Monoclinic CdCuAg4 from first principles

CdCuAg4 was built from AuAg2 (Immm) by replacing 50% of the Au by Cu in an ordered pattern, then replacing Au by Cd.

Structure relaxed by r2SCAN in our DFT code. Relaxed separately: the hybrid HSE06 (our DFT code), PBEsol (our DFT code) and the machine-learned potential PET-MAD-S 1.6.

Computing times, on virtual CPUs of a shared AMD EPYC server
Method | k-points | One run
r2SCAN (our DFT code) | 9×9×8 | 1.8 min on 1 CPU
PBEsol (our DFT code) | 9×9×8 | 76 s on 1 CPU
MS-B86bl (VASP) | 9×9×8 | not given
r2SCAN+SOC (our DFT code) | 9×9×8 | 62 s on 4 CPUs
HSE06 (our DFT code) | 7×7×7 | 59 s on 6 CPUs
HISS (our DFT code) | 7×7×7 | 57 s on 6 CPUs
PET-MAD-S 1.6 | n/a | under 1 s on 1 CPU
One run is the wall time to compute the 6-atom cell from scratch, at fixed geometry with those k-points, plus any analysis of its bands, orbitals and charges, which differs between methods.

HSE06 tends to make a metal's bands too wide and its moments too large, so a GGA is often nearer to measurement. The density of states is a broadened average over interpolated bands, and can be 20% or more from the value at the Fermi level itself.

{"space_group": "C2/m (No. 12)", "abc_angstrom": [4.982, 8.649, 4.956], "angles": [90, 109.3, 90], "sites": [["Ag", "4h", 0, 0.1622, 0.5], ["Ag", "4g", 0, 0.3315, 0], ["Cu", "2a", 0, 0, 0], ["Cd", "2d", 0, 0.5, 0.5]]}

Formation energy (eV/atom): r2SCAN gives 0.034, HSE06 gives 0.001, PBEsol gives 0.020, PET-MAD-S 1.6 gives 0.049
Volume per atom (Å³): r2SCAN gives 16.80, HSE06 gives 17.27, PBEsol gives 16.27, PET-MAD-S 1.6 gives 16.84
Bulk modulus (GPa): HSE06 gives 89, PBEsol gives 117, PET-MAD-S 1.6 gives 87
Density of states at E_F (states/eV per atom): r2SCAN gives 0.26, HSE06 gives 0.24, PBEsol gives 0.27
Shear modulus (GPa): HSE06 gives 23, PET-MAD-S 1.6 gives 24
Debye temperature from elasticity (K): HSE06 gives 201, PET-MAD-S 1.6 gives 203
Highest phonon at Γ (cm⁻¹): r2SCAN gives 175, HSE06 gives 165, PBEsol gives 185, PET-MAD-S 1.6 gives 172

It has no band gap in r2SCAN. It has none in HSE06 or HISS either.

At 0 K, r2SCAN finds no imaginary vibration at the zone centre. In r2SCAN it is unstable against its elements.